Relaxed structures: SrTiNiAs2

In SrTiNiAs2, every Sr atom was replaced by Ca, Ba or La. Each began in the structure of SrTiNiAs2, and the atoms and the lattice relaxed within its symmetry.

SrTiNiAs2 (I-4m2), relaxed in optB86b-vdW (VASP):
{"group": "I-4m2", "cell": {"a": 3.968, "c": 12.725}, "sites": [["As", "4e", 0, 0, 0.3659], ["Ni", "2d", 0, 0.5, 0.75], ["Sr", "2a", 0, 0, 0], ["Ti", "2c", 0, 0.5, 0.25]]}

SrTiNiAs2 (I-4m2), relaxed in r2SCAN-L (VASP):
{"group": "I-4m2", "cell": {"a": 3.967, "c": 12.961}, "sites": [["As", "4e", 0, 0, 0.364], ["Ni", "2d", 0, 0.5, 0.75], ["Sr", "2a", 0, 0, 0], ["Ti", "2c", 0, 0.5, 0.25]]}

CaTiNiAs2 (I-4m2), relaxed in PBEsol (our DFT code):
{"group": "I-4m2", "cell": {"a": 3.899, "c": 12.022}, "sites": [["As", "4e", 0, 0, 0.3725], ["Ca", "2a", 0, 0, 0], ["Ni", "2d", 0, 0.5, 0.75], ["Ti", "2c", 0, 0.5, 0.25]]}

CaTiNiAs2 (I-4m2), relaxed in optB86b-vdW (VASP):
{"group": "I-4m2", "cell": {"a": 3.91, "c": 12.251}, "sites": [["As", "4e", 0, 0, 0.3728], ["Ca", "2a", 0, 0, 0], ["Ni", "2d", 0, 0.5, 0.75], ["Ti", "2c", 0, 0.5, 0.25]]}

CaTiNiAs2 (I-4m2), relaxed in r2SCAN-L (VASP):
{"group": "I-4m2", "cell": {"a": 3.902, "c": 12.526}, "sites": [["As", "4e", 0, 0, 0.3706], ["Ca", "2a", 0, 0, 0], ["Ni", "2d", 0, 0.5, 0.75], ["Ti", "2c", 0, 0.5, 0.25]]}

BaTiNiAs2 (I-4m2), relaxed in optB86b-vdW (VASP):
{"group": "I-4m2", "cell": {"a": 4.014, "c": 13.282}, "sites": [["As", "4e", 0, 0, 0.3591], ["Ba", "2a", 0, 0, 0], ["Ni", "2d", 0, 0.5, 0.75], ["Ti", "2c", 0, 0.5, 0.25]]}

BaTiNiAs2 (I-4m2), relaxed in r2SCAN-L (VASP):
{"group": "I-4m2", "cell": {"a": 4.022, "c": 13.463}, "sites": [["As", "4e", 0, 0, 0.3574], ["Ba", "2a", 0, 0, 0], ["Ni", "2d", 0, 0.5, 0.75], ["Ti", "2c", 0, 0.5, 0.25]]}

LaTiNiAs2 (I-4m2), relaxed in PBEsol (our DFT code):
{"group": "I-4m2", "cell": {"a": 3.898, "c": 12.33}, "sites": [["As", "4e", 0, 0, 0.3713], ["La", "2a", 0, 0, 0], ["Ni", "2d", 0, 0.5, 0.75], ["Ti", "2c", 0, 0.5, 0.25]]}

LaTiNiAs2 (I-4m2), relaxed in optB86b-vdW (VASP):
{"group": "I-4m2", "cell": {"a": 3.92, "c": 12.52}, "sites": [["As", "4e", 0, 0, 0.3713], ["La", "2a", 0, 0, 0], ["Ni", "2d", 0, 0.5, 0.75], ["Ti", "2c", 0, 0.5, 0.25]]}

LaTiNiAs2 (I-4m2), relaxed in r2SCAN-L (VASP):
{"group": "I-4m2", "cell": {"a": 3.916, "c": 12.77}, "sites": [["As", "4e", 0, 0, 0.3692], ["La", "2a", 0, 0, 0], ["Ni", "2d", 0, 0.5, 0.75], ["Ti", "2c", 0, 0.5, 0.25]]}

LaTiNiAs2 (I-4m2), held on the lattice of SrTiNiAs2, relaxed in r2SCAN (our DFT code):
{"group": "I-4m2", "cell": {"a": 3.966, "c": 12.913}, "sites": [["As", "4e", 0, 0, 0.3663], ["La", "2a", 0, 0, 0], ["Ni", "2d", 0, 0.5, 0.75], ["Ti", "2c", 0, 0.5, 0.25]]}

LaTiNiAs2 (I-4m2), held on the lattice of SrTiNiAs2, relaxed in PBEsol (our DFT code):
{"group": "I-4m2", "cell": {"a": 3.946, "c": 12.548}, "sites": [["As", "4e", 0, 0, 0.3692], ["La", "2a", 0, 0, 0], ["Ni", "2d", 0, 0.5, 0.75], ["Ti", "2c", 0, 0.5, 0.25]]}

LaTiNiAs2 (I-4m2), held on the lattice of SrTiNiAs2, relaxed in optB86b-vdW (VASP):
{"group": "I-4m2", "cell": {"a": 3.968, "c": 12.725}, "sites": [["As", "4e", 0, 0, 0.3694], ["La", "2a", 0, 0, 0], ["Ni", "2d", 0, 0.5, 0.75], ["Ti", "2c", 0, 0.5, 0.25]]}

LaTiNiAs2 (I-4m2), held on the lattice of SrTiNiAs2, relaxed in r2SCAN-L (VASP):
{"group": "I-4m2", "cell": {"a": 3.967, "c": 12.961}, "sites": [["As", "4e", 0, 0, 0.3674], ["La", "2a", 0, 0, 0], ["Ni", "2d", 0, 0.5, 0.75], ["Ti", "2c", 0, 0.5, 0.25]]}
